Relaxed structures: Fe5Ga2Al

The amount of Sn in Fe5Ga2Al was varied, by putting it in place of one Ga atom in cells of 32 and 16 atoms. In each cell the atoms and the lattice relaxed.

Fe5Ga2Al (I4/mmm), spin-polarized, relaxed in PBEsol:
{"group": "I4/mmm", "cell": {"a": 4.071, "c": 11.087}, "sites": [["Al", "2b", 0, 0, 0.5], ["Fe", "2a", 0, 0, 0], ["Fe", "8g", 0, 0.5, 0.1249], ["Ga", "4e", 0, 0, 0.2468]]}

Sn substituting for Ga in Fe5Ga2Al (I4/mmm), 12.5% Sn, spin-polarized, relaxed in PBEsol (doubtful: the cells may be in different spin or electronic states, so their differences needn't come from the stated change):
{"group": "I4mm", "cell": {"a": 5.671, "c": 22.657}, "sites": [["Al", "2a", 0, 0, 0.0013], ["Al", "2a", 0, 0, 0.5023], ["Al", "4b", 0, 0.5, 0.2489], ["Fe", "2a", 0, 0, 0.2469], ["Fe", "2a", 0, 0, 0.7475], ["Fe", "4b", 0, 0.5, 0.002], ["Fe", "8c", 0.2433, 0.2433, 0.3088], ["Fe", "8c", 0.2457, 0.2457, 0.4412], ["Fe", "8c", 0.2491, 0.2491, 0.6884], ["Fe", "8c", 0.2492, 0.2492, 0.0616], ["Ga", "2a", 0, 0, 0.1257], ["Ga", "2a", 0, 0, 0.3754], ["Ga", "2a", 0, 0, 0.6251], ["Ga", "4b", 0, 0.5, 0.1245], ["Ga", "4b", 0, 0.5, 0.3755], ["Sn", "2a", 0, 0, 0.8738]]}

Sn substituting for Ga in Fe5Ga2Al (I4/mmm), 25% Sn, spin-polarized, relaxed in PBEsol:
16
Lattice="4.1048 4.1048 0 4.1068 -4.1068 0 -2.0524 -2.0524 -5.6136" pbc="T T T"
Al 4.106 -0.001 -5.581
Fe 2.066 -4.026 -4.252
Fe 4.026 -2.066 -4.252
Fe 0.08 -2.041 -4.252
Fe 2.041 -0.08 -4.252
Sn 2.052 2.052 -2.865
Ga 2.053 -2.053 -2.809
Ga 0 0 -2.762
Ga 4.106 -0.001 -2.765
Fe 4.057 -2.057 -1.362
Fe 2.05 -0.05 -1.362
Fe 6.162 0.048 -1.362
Fe 4.154 2.055 -1.362
Fe 0 0 -0.015
Fe 4.106 -0.001 -0.039
Al 2.052 2.052 -0.003
